NaLaOsH6 (F-43m)

The starting structure is a calculated one, made by putting other elements into a structure from the Materials Project or the Crystallography Open Database and relaxing it with the learned potential PET-OMat.

How was it computed?
Structure relaxed by r2SCAN in our DFT code. Relaxed separately: the hybrid HSE06 (our DFT code), PBEsol (Quantum ESPRESSO) and r2SCAN+rVV10+SOC (our DFT code).

Computing times, on virtual CPUs of a shared AMD EPYC server
Method | k-points | One run
r2SCAN (our DFT code) | 6×6×6 | 17 s on 1 CPU
PBEsol (Quantum ESPRESSO) | 6×6×6 | not given
r2SCAN+rVV10+SOC (our DFT code) | 6×6×6 | 68 s on 2 CPUs
DD-RSH-CAM (VASP) | 4×4×4 | not given
HSE06 (our DFT code) | 3×3×3 | 27 s on 1 CPU
RPA@r2SCAN (VASP) | n/a | not given
One run is the wall time to compute the 9-atom cell from scratch, at fixed geometry with those k-points, plus any analysis of its bands, orbitals and charges, which differs between methods. One run of DD-RSH-CAM (VASP) leaves out the run for its permittivity. Semilocal runs correct the energies, forces and stresses of HSE06 (our DFT code) for a coarse k-mesh, and a single run's time leaves them out. The RPA's time for a cell covers about twenty starts of its program, on the primitive cell and several k-meshes, which count as one run.

The HSE06 k-mesh is coarse, which can put its gap about 0.05 eV off.

Where are the atoms?
Cubic, F-43m (No. 216), with a = 7.328 Å
H 24g (0.016, 1/4, 1/4)
Na 4a (0, 0, 0)
La 4b (0, 0, 1/2)
Os 4c (1/4, 1/4, 1/4)

What is known of its stability?
At 0 K, r2SCAN finds no imaginary vibration at the zone centre. The RPA's numerical error is about 5 meV per atom in a crystal with a clear gap and 15 in one without, or at times three times that, so it doesn't resolve smaller differences. In RPA@r2SCAN (VASP), at the r2SCAN geometry, this crystal's formation energy from the elements is −0.488 eV/atom.

What does the calculation predict?
Property | r2SCAN | HSE06 | PBEsol | r2SCAN+rVV10+SOC
Band gap (eV) | 2.86 | 3.73 | 2.43 | 2.62
Formation energy (eV/atom) | −0.594 | −0.601 | −0.543 | −0.588
Volume per atom (Å³) | 10.93 | 10.86 | 10.64 | 10.78
Mean static permittivity | 11.8 | n/a | 12.1 | n/a
Bulk modulus (GPa) | n/a | 65 | 64 | n/a
Harmonic-mean electron mass (m_e) | 0.814 | 0.741 | 0.720 | 0.798
Harmonic-mean hole mass (m_e) | 2.64 | 2.50 | 2.38 | 2.82
Mean electronic permittivity | 4.88 | n/a | 5.46 | n/a
Shear modulus (GPa) | n/a | 37 | 35 | n/a
Debye temperature from elasticity (K) | n/a | 368 | 358 | n/a
Highest TO phonon at Γ (cm⁻¹) | 1951 | 1956 | 1915 | n/a

In r2SCAN the gap is indirect; the valence edge is mainly Os d; the conduction edge is mainly Os d and La d.